Relaxed structures: Cd3Zn2S5

In Cd3Zn2S5, one Cd atom in 9 (site 2 of 3) was replaced by Ga or In. All runs used one cell of 30 atoms, in which the atoms and the lattice relaxed.

Cd3Zn2S5 (Cm), relaxed in r2SCAN:
{"group": "Cm", "cell": {"a": 6.931, "b": 4.001, "c": 16.727, "beta": 97.96}, "sites": [["Cd", "2a", 0.1045, 0.5, 0.8139], ["Cd", "2a", 0.2006, 0, 0.6019], ["Cd", "2a", 0.2968, 0.5, 0.39], ["S", "2a", 0.0499, 0, 0.1496], ["S", "2a", 0.1556, 0.5, 0.9668], ["S", "2a", 0.2513, 0, 0.7542], ["S", "2a", 0.3474, 0.5, 0.5424], ["S", "2a", 0.4438, 0, 0.3313], ["Zn", "2a", 0.003, 0, 0.0089], ["Zn", "2a", 0.3971, 0, 0.1911]]}

Cd3Zn2S5 (Cm), relaxed in PBEsol:
{"group": "Cm", "cell": {"a": 6.878, "b": 3.971, "c": 16.578, "beta": 97.98}, "sites": [["Cd", "2a", 0.1045, 0.5, 0.8136], ["Cd", "2a", 0.2007, 0, 0.6019], ["Cd", "2a", 0.2968, 0.5, 0.3903], ["S", "2a", 0.05, 0, 0.1497], ["S", "2a", 0.1555, 0.5, 0.9666], ["S", "2a", 0.2513, 0, 0.7542], ["S", "2a", 0.3475, 0.5, 0.5426], ["S", "2a", 0.4439, 0, 0.3318], ["Zn", "2a", 0.0028, 0, 0.0084], ["Zn", "2a", 0.3971, 0, 0.191]]}

Cd3Zn2S5 (Cm), relaxed in r2SCAN+D3(BJ):
{"group": "Cm", "cell": {"a": 6.891, "b": 3.978, "c": 16.657, "beta": 97.95}, "sites": [["Cd", "2a", 0.1047, 0.5, 0.8142], ["Cd", "2a", 0.2007, 0, 0.6021], ["Cd", "2a", 0.2968, 0.5, 0.3901], ["S", "2a", 0.0499, 0, 0.1496], ["S", "2a", 0.1556, 0.5, 0.967], ["S", "2a", 0.2513, 0, 0.7542], ["S", "2a", 0.3474, 0.5, 0.5422], ["S", "2a", 0.4437, 0, 0.331], ["Zn", "2a", 0.003, 0, 0.0089], ["Zn", "2a", 0.397, 0, 0.1908]]}

Ga substituting for Cd (site 2 of 3) in Cd3Zn2S5 (Cm), 1 in 9, relaxed in r2SCAN:
30
Lattice="-0.0035 -6.9074 -0.0008 -5.9767 3.4506 0.0015 1.9954 -1.1521 -16.6059" pbc="T T T"
S -3.979 -2.299 -16.045
S 0.012 -2.31 -16.046
S -1.993 1.141 -16.045
Cd -3.983 -2.263 -13.508
Cd 0.038 -2.325 -13.509
Cd -2.026 1.126 -13.508
S 0.002 -6.909 -12.541
S -1.99 -3.459 -12.54
S -3.982 -0.004 -12.299
Cd -1.995 -3.454 -10.035
Cd -0.001 0 -10.035
Ga -3.987 -0.001 -9.945
S 0.121 -4.536 -9.065
S -2.116 -1.082 -9.066
S -3.982 2.159 -9.064
Cd 0.008 -4.597 -6.484
Cd -2.009 -1.143 -6.484
Cd -3.987 2.288 -6.483
S -1.986 -5.751 -5.508
S -3.988 -2.316 -5.507
S -0.013 -2.295 -5.508
Zn -1.993 -5.756 -3.17
Zn -3.986 -2.307 -3.169
Zn -0.003 -2.301 -3.168
S -0.002 -6.907 -2.482
S -1.995 -3.456 -2.482
S -3.983 -0.004 -2.488
Zn -0.001 -6.906 -0.145
Zn -1.995 -3.458 -0.144
Zn -3.981 -0.005 -0.149

Ga substituting for Cd (site 2 of 3) in Cd3Zn2S5 (Cm), 1 in 9, relaxed in PBEsol:
30
Lattice="-0.002 -6.8699 0.0005 -5.9465 3.4332 -0.0009 1.9803 -1.1433 -16.4048" pbc="T T T"
S -3.966 -2.278 -15.844
S 0.006 -2.294 -15.845
S -1.994 1.138 -15.844
Cd -3.964 -2.26 -13.337
Cd 0.026 -2.305 -13.337
Cd -2.008 1.128 -13.337
S -1.982 -3.437 -12.386
S 0.002 0 -12.386
S -3.965 -0.001 -12.169
Cd -0.003 -6.869 -9.902
Cd -1.985 -3.436 -9.902
Ga -3.966 -0.001 -9.832
S 0.116 -4.512 -8.967
S -2.1 -1.078 -8.968
S -3.965 2.154 -8.968
Cd 0.016 -4.566 -6.409
Cd -2.004 -1.133 -6.41
Cd -3.968 2.267 -6.41
S -1.969 -5.715 -5.46
S -3.967 -2.309 -5.46
S -0.019 -2.279 -5.455
Zn -1.983 -5.723 -3.129
Zn -3.967 -2.294 -3.13
Zn -0.006 -2.287 -3.123
S -0.003 -6.867 -2.454
S -1.987 -3.436 -2.455
S -3.964 -0.002 -2.466
Zn -0.003 -6.864 -0.126
Zn -1.989 -3.438 -0.126
Zn -3.961 -0.004 -0.134

Ga substituting for Cd (site 2 of 3) in Cd3Zn2S5 (Cm), 1 in 9, relaxed in r2SCAN+D3(BJ):
30
Lattice="-0.0035 -6.8644 -0.0009 -5.9395 3.4292 0.0017 1.9835 -1.1452 -16.5453" pbc="T T T"
S -3.953 -2.286 -15.99
S 0.013 -2.297 -15.991
S -1.979 1.133 -15.99
Cd 0.042 -2.313 -13.468
Cd -3.958 -2.243 -13.466
Cd -2.018 1.116 -13.466
S 0.002 -6.866 -12.497
S -1.978 -3.438 -12.496
S -3.957 -0.004 -12.248
Cd -1.982 -3.432 -10.004
Cd -0.001 0 -10.004
Ga -3.963 -0.001 -9.906
S 0.117 -4.51 -9.027
S -2.1 -1.076 -9.027
S -3.957 2.15 -9.025
Cd 0.005 -4.569 -6.463
Cd -1.995 -1.137 -6.463
Cd -3.962 2.276 -6.461
S -1.975 -5.716 -5.482
S -3.963 -2.3 -5.481
S -0.012 -2.282 -5.482
Zn -1.98 -5.721 -3.154
Zn -3.961 -2.293 -3.154
Zn -0.003 -2.287 -3.153
S -0.002 -6.864 -2.473
S -1.982 -3.435 -2.472
S -3.958 -0.004 -2.477
Zn 0 -6.863 -0.145
Zn -1.982 -3.437 -0.144
Zn -3.955 -0.006 -0.148

In substituting for Cd (site 2 of 3) in Cd3Zn2S5 (Cm), 1 in 9, relaxed in r2SCAN:
30
Lattice="-0.0018 -6.9339 -0.0011 -6.0022 3.4654 0.0023 2.0054 -1.1578 -16.7346" pbc="T T T"
S -1.992 -5.782 -16.198
S -3.995 -2.32 -16.197
S 0.005 -2.315 -16.198
Cd -1.982 -5.774 -13.663
Cd -3.996 -2.333 -13.662
Cd -0.01 -2.306 -13.663
S -3.995 -0.005 -12.654
S 0.005 -6.937 -12.63
S -1.995 -3.472 -12.629
Cd -2.002 -3.466 -10.11
In -4.006 0.001 -10.087
Cd -0.001 -0.001 -10.11
S 0.002 -4.623 -9.048
S -2.008 -1.152 -9.049
S -4 2.307 -9.045
Cd -4.003 -4.616 -6.48
Cd -0.008 -4.626 -6.481
Cd -1.999 -1.158 -6.481
S -4.003 -2.307 -5.512
S 0.003 -2.313 -5.518
S -2.005 1.153 -5.512
Zn -4.002 -2.312 -3.178
Zn 0.001 -2.312 -3.183
Zn -2.001 1.154 -3.178
S -1.999 -3.468 -2.5
S -4.002 -0.001 -2.496
S 0.002 -0.002 -2.5
Zn -1.998 -3.469 -0.164
Zn -4 -0.002 -0.161
Zn 0.003 -0.003 -0.164

In substituting for Cd (site 2 of 3) in Cd3Zn2S5 (Cm), 1 in 9, relaxed in PBEsol:
30
Lattice="-0.0021 -6.8844 -0.001 -5.9589 3.4404 0.002 1.9905 -1.1492 -16.5785" pbc="T T T"
S -1.979 -5.741 -16.042
S -3.966 -2.302 -16.041
S 0.006 -2.299 -16.042
Cd -1.968 -5.732 -13.53
Cd -3.969 -2.316 -13.529
Cd -0.012 -2.288 -13.53
S 0.004 -6.887 -12.515
S -1.982 -3.447 -12.514
S -3.968 -0.004 -12.535
Cd -1.987 -3.441 -10.019
In -3.977 0.001 -9.991
Cd -0.001 -0.001 -10.019
S -3.972 -4.586 -8.967
S -0.004 -4.594 -8.968
S -1.987 -1.148 -8.968
Cd -3.975 -4.586 -6.424
Cd -0.006 -4.592 -6.425
Cd -1.987 -1.148 -6.424
S -3.974 -2.293 -5.47
S 0.001 -2.296 -5.476
S -1.989 1.146 -5.47
Zn 0 -2.295 -3.151
Zn -3.973 -2.296 -3.147
Zn -1.986 1.146 -3.147
S -1.985 -3.443 -2.478
S -3.973 -0.002 -2.475
S 0.001 -0.002 -2.478
Zn -1.985 -3.444 -0.152
Zn -3.971 -0.003 -0.15
Zn 0.003 -0.002 -0.152

In substituting for Cd (site 2 of 3) in Cd3Zn2S5 (Cm), 1 in 9, relaxed in r2SCAN+D3(BJ):
30
Lattice="-0.0019 -6.8914 -0.0013 -5.9653 3.444 0.0026 1.9938 -1.1511 -16.6727" pbc="T T T"
S -1.978 -5.747 -16.142
S -3.969 -2.307 -16.141
S 0.006 -2.301 -16.142
Cd -1.968 -5.739 -13.62
Cd -3.971 -2.32 -13.619
Cd -0.01 -2.292 -13.62
S 0.006 -6.895 -12.583
S -1.982 -3.452 -12.581
S -3.97 -0.006 -12.61
Cd -1.99 -3.445 -10.076
In -3.982 0.001 -10.054
Cd -0.001 -0.001 -10.076
S 0.001 -4.595 -9.009
S -1.995 -1.146 -9.01
S -3.975 2.294 -9.006
Cd -3.979 -4.587 -6.457
Cd -0.008 -4.598 -6.458
Cd -1.986 -1.151 -6.459
S -3.978 -2.293 -5.485
S 0.003 -2.299 -5.492
S -1.993 1.145 -5.485
Zn -3.977 -2.298 -3.161
Zn 0.001 -2.298 -3.167
Zn -1.988 1.147 -3.161
S -1.987 -3.447 -2.49
S -3.977 -0.001 -2.485
S 0.002 -0.002 -2.49
Zn -1.985 -3.447 -0.163
Zn -3.976 -0.002 -0.16
Zn 0.003 -0.003 -0.163
